Computed properties of PdNi6 (R-3)

The starting structure is that of Ni (Fm-3m), with 1/7 of the Ni replaced by Pd in one ordered arrangement.

Structure relaxed by PBE in the program VASP. Relaxed separately: the machine-learned potential MACE-MPA-0.

Computing times, on virtual CPUs of a shared server
Method | k-points | One run
PBE (VASP) | 8×8×8 | 2.7 min on 2 CPUs
MACE-MPA-0 | n/a | under 1 s on 1 CPU
One run is the wall time to compute the 7-atom cell from scratch, at fixed geometry with those k-points, plus any analysis of its bands, orbitals and charges, which differs between methods.

The density of states is a broadened average over interpolated bands, and can be 20% or more from the value at the Fermi level itself. Bulk PdNi6 was computed with parallel spins. At its relaxed geometry under PBE, one antiparallel start ends about 60 meV per magnetic atom higher, and no other order was tried. The k-mesh alone can make changes of about 3% in the density of states, so its trend here is hardly resolved.

The crystal is trigonal (R-3). Its primitive cell in POSCAR format:
PdNi6
1.0
1.9391 2.0754 -3.3587
-3.8783 2.0754 0
1.9391 2.0754 3.3587
Ni Pd
6 1
Direct
0.7027 0.4248 0.8538
0.4248 0.8538 0.7027
0.1462 0.2973 0.5752
0.8538 0.7027 0.4248
0.5752 0.1462 0.2973
0.2973 0.5752 0.1462
0 0 0

At 0 K, MACE-MPA-0 finds no imaginary vibration in a supercell of 56 atoms. In PBE it is unstable against its elements.

Property | PBE | MACE-MPA-0
Formation energy (eV/atom) | 0.024 | 0.026
Spin moment per atom (μB) | 0.61 | n/a
Volume per atom (Å³) | 11.59 | 11.62
Bulk modulus (GPa) | n/a | 202
Density of states at E_F (states/eV per atom) | 1.71 | n/a

It has no band gap in PBE, and the states at the Fermi level are mainly Ni d.